Relaxed structures: Sr2CaIn2As4

One point defect at a time was put into Sr2CaIn2As4: Ca vacancy; In-on-As antisite (next to 1 Ca, 3 In and 3 Sr); O interstitial. The perfect cell has 36 atoms. Its lattice was held, and the atoms relaxed.

Sr2CaIn2As4 (P-1), relaxed in r2SCAN:
{"group": "P-1", "cell": {"a": 4.241, "b": 7.55, "c": 8.363, "alpha": 107.36, "beta": 104.69, "gamma": 90.0}, "sites": [["As", "2i", 0.2171, 0.2236, 0.4341], ["As", "2i", 0.4788, 0.2687, 0.9576], ["Ca", "1a", 0, 0, 0], ["In", "2i", 0.333, 0.0019, 0.666], ["Sr", "2i", 0.1213, 0.5466, 0.243]]}

Sr2CaIn2As4 (P-1), relaxed in PBEsol:
{"group": "P-1", "cell": {"a": 4.226, "b": 7.394, "c": 8.251, "alpha": 106.95, "beta": 104.84, "gamma": 90.0}, "sites": [["As", "2i", 0.2177, 0.2283, 0.4355], ["As", "2i", 0.4808, 0.2767, 0.9618], ["Ca", "1a", 0, 0, 0], ["In", "2i", 0.3342, 0.0004, 0.6683], ["Sr", "2i", 0.1239, 0.5509, 0.2473]]}

A neutral Ca vacancy in Sr2CaIn2As4 (P-1), 36-atom cell, relaxed in r2SCAN (doubtful: the cell's symmetry or starting geometry may have kept it from a lower structure):
{"group": "P-1", "cell": {"a": 9.448, "b": 10.291, "c": 11.355, "alpha": 72.51, "beta": 79.16, "gamma": 70.09}, "sites": [["As", "2i", 0.0077, 0.9726, 0.2807], ["As", "2i", 0.0191, 0.4213, 0.195], ["As", "2i", 0.2274, 0.359, 0.5371], ["As", "2i", 0.2458, 0.7326, 0.0106], ["As", "2i", 0.2554, 0.7871, 0.4677], ["As", "2i", 0.2804, 0.1628, 0.9486], ["As", "2i", 0.4934, 0.4636, 0.7749], ["As", "2i", 0.4979, 0.0883, 0.3006], ["Ca", "1h", 0.5, 0.5, 0.5], ["Ca", "2i", 0.2461, 0.7375, 0.7352], ["In", "2i", 0.0025, 0.3208, 0.0068], ["In", "2i", 0.2206, 0.9964, 0.8404], ["In", "2i", 0.2566, 0.3938, 0.7505], ["In", "2i", 0.4901, 0.1606, 0.5162], ["Sr", "2i", 0.1227, 0.6339, 0.3152], ["Sr", "2i", 0.1283, 0.1336, 0.4355], ["Sr", "2i", 0.3603, 0.8887, 0.1785], ["Sr", "2i", 0.385, 0.3706, 0.0752]]}

A neutral Ca vacancy in Sr2CaIn2As4 (P-1), 36-atom cell, relaxed in PBEsol (doubtful: the cell's symmetry or starting geometry may have kept it from a lower structure):
{"group": "P-1", "cell": {"a": 9.337, "b": 10.188, "c": 11.229, "alpha": 71.77, "beta": 79.54, "gamma": 70.06}, "sites": [["As", "2i", 0.0159, 0.9708, 0.283], ["As", "2i", 0.0198, 0.4182, 0.1977], ["As", "2i", 0.2262, 0.3611, 0.5352], ["As", "2i", 0.2475, 0.7885, 0.4664], ["As", "2i", 0.2514, 0.7289, 0.0148], ["As", "2i", 0.283, 0.1623, 0.9503], ["As", "2i", 0.4989, 0.4639, 0.7757], ["As", "2i", 0.499, 0.0893, 0.2989], ["Ca", "1h", 0.5, 0.5, 0.5], ["Ca", "2i", 0.2462, 0.7388, 0.7359], ["In", "2i", 0.0021, 0.3188, 0.0082], ["In", "2i", 0.2182, 0.9983, 0.8405], ["In", "2i", 0.2568, 0.3973, 0.7493], ["In", "2i", 0.4923, 0.1623, 0.5145], ["Sr", "2i", 0.1186, 0.6349, 0.312], ["Sr", "2i", 0.1311, 0.1347, 0.4368], ["Sr", "2i", 0.3657, 0.8875, 0.1797], ["Sr", "2i", 0.3813, 0.371, 0.0741]]}

A neutral In-on-As antisite (next to 1 Ca, 3 In and 3 Sr) in Sr2CaIn2As4 (P-1), 36-atom cell, relaxed in r2SCAN:
36
Lattice="5.8026 2.1205 7.1477 -8.0894 6.3616 0.0473 -2.2868 -8.4822 7.195" pbc="T T T"
As -5.215 2.201 1.444
As -1.029 2.084 1.903
Sr -3.019 -0.051 3.224
Sr -3.072 4.051 3.272
Sr -7.358 2.157 3.981
Sr 0.582 -0.06 4.119
As -9.385 0.077 5.288
As -1.334 2.105 5.273
As -1.482 -2.132 5.417
As 2.853 2.09 5.567
As -5.294 4.238 5.636
As -5.122 -0.07 5.685
In 3.008 4.276 7.148
Ca -2.303 -4.321 7.227
In 0.404 -2.115 7.191
In 3.084 -0.008 7.217
Ca -2.341 0.059 7.22
In -5.034 2.103 7.222
In 0.425 2.111 7.173
Ca -2.277 4.192 7.15
In -7.656 -0.066 7.266
In -5.089 -2.149 7.549
As 0.709 -4.195 8.761
As 0.73 0.012 8.782
As 4.997 0.011 8.95
In -7.545 -2.241 9.047
As -3.228 2.158 9.095
As -2.875 -2.125 9.425
Sr 2.84 -2.105 10.391
Sr -5.315 0.164 10.433
Sr -1.451 -4.404 11.105
Sr -1.448 0.143 11.185
As -3.72 -2.127 11.885
As 0.636 -2.046 12.759
In -1.879 -1.991 14.056
Ca 3.484 -6.266 14.27

A neutral In-on-As antisite (next to 1 Ca, 3 In and 3 Sr) in Sr2CaIn2As4 (P-1), 36-atom cell, relaxed in PBEsol:
36
Lattice="5.7541 2.1128 7.0427 -7.9757 6.3384 0.0092 -2.2216 -8.4512 7.0519" pbc="T T T"
As -5.097 2.152 1.513
As -0.855 -2.099 1.928
As -0.893 2.099 1.886
Sr -3.008 0.006 3.083
Sr -2.937 4.14 3.178
Sr -7.171 2.13 3.919
Sr 0.615 0.009 4.084
As -1.395 -2.134 5.118
As -1.385 2.136 5.153
As -5.044 -0.039 5.499
As 2.817 2.111 5.458
As -5.163 4.232 5.481
Ca -2.24 -4.286 6.984
In -7.518 -0.065 7.013
Ca -2.272 0.018 7.021
In 0.411 2.123 7.039
Ca -2.234 4.243 7.049
In 0.364 -2.121 7.061
In 3.09 0.001 7.082
In -4.894 2.111 7.092
In 3.036 4.251 7.06
In -4.942 -2.131 7.312
As 0.729 -4.228 8.598
As 0.719 0.009 8.617
In -7.37 -2.147 8.887
As -2.814 -2.133 8.976
As -3.075 2.129 9.022
Sr 2.771 -2.103 10.148
Sr -5.146 0.04 10.22
Sr -1.418 -4.254 10.928
Sr -1.395 -0.004 10.986
As -3.619 -2.136 11.987
As -3.511 2.12 12.041
As 0.682 -2.07 12.513
Ca 3.51 -6.316 14.047
In -1.814 -2.022 13.972

A neutral O interstitial in Sr2CaIn2As4 (P-1), 36-atom cell, relaxed in r2SCAN:
37
Lattice="5.8026 2.1205 7.1477 -8.0894 6.3616 0.0473 -2.2868 -8.4822 7.195" pbc="T T T"
As -5.12 2.182 1.659
As -0.945 2.123 1.887
Sr -2.956 0.002 3.251
Sr -2.946 4.26 3.267
Sr 0.857 0.14 3.856
Sr -7.405 2.13 3.939
As -1.351 -2.087 5.177
As -1.228 2.118 5.278
As -5.313 0.005 5.499
As -5.297 4.235 5.513
As 2.915 2.119 5.862
Ca -2.282 -4.214 7.143
In -5.014 -2.106 7.133
In 0.377 -2.091 7.076
In -7.687 0.003 7.106
Ca -2.32 0.002 7.15
In -5.013 2.109 7.143
In 3.039 -0.183 7.244
Ca -2.28 4.222 7.162
In -5.064 -6.187 7.299
In 0.407 2.112 7.282
As 0.701 -4.209 8.642
As -7.397 -2.15 8.681
As 0.682 -0.059 8.819
As -3.302 -2.116 9.066
As 4.845 0.004 9.053
As -3.303 2.11 9.083
Sr 2.788 -2.142 10.397
Sr -5.558 -0.006 10.448
Sr -1.441 -4.369 11.037
Sr -1.709 -0.025 11.035
O 0.126 -6.351 11.307
As -3.671 -2.152 12.377
As -3.677 2.124 12.393
As 0.485 -2.123 12.669
In -1.913 -2.142 14.253
Ca -4.556 -0.009 14.34

A neutral O interstitial in Sr2CaIn2As4 (P-1), 36-atom cell, relaxed in PBEsol:
37
Lattice="5.7541 2.1128 7.0427 -7.9757 6.3384 0.0092 -2.2216 -8.4512 7.0519" pbc="T T T"
As -5.052 2.172 1.636
As -0.906 2.119 1.894
As -0.923 -2.103 1.974
Sr -2.946 0.021 3.132
Sr -2.923 4.241 3.163
Sr 0.872 0.143 3.817
Sr -7.251 2.102 3.879
As -1.317 -2.075 4.988
As -1.221 2.116 5.129
As -5.208 -0.003 5.346
As -5.2 4.223 5.355
As 2.9 2.109 5.74
In 0.389 -2.07 6.944
Ca -2.206 -4.197 6.993
In -4.885 -2.103 6.974
In -7.564 0 6.96
Ca -2.256 0.002 7.005
In -4.885 2.105 6.976
Ca -2.214 4.203 7.039
In -4.941 -6.17 7.129
In 3.067 -0.178 7.127
In 0.411 2.101 7.153
As 0.729 -4.183 8.508
As -7.25 -2.156 8.517
As 0.716 -0.054 8.695
As -3.181 -2.113 8.934
As -3.205 2.095 8.966
Sr 2.766 -2.141 10.186
Sr -5.43 -0.008 10.205
Sr -1.363 -4.342 10.851
Sr -1.592 -0.026 10.867
O 0.169 -6.317 11.03
As -3.592 -2.144 12.09
As -3.58 2.106 12.097
As 0.539 -2.113 12.405
In -1.837 -2.141 13.985
Ca -4.432 -0.011 14.064
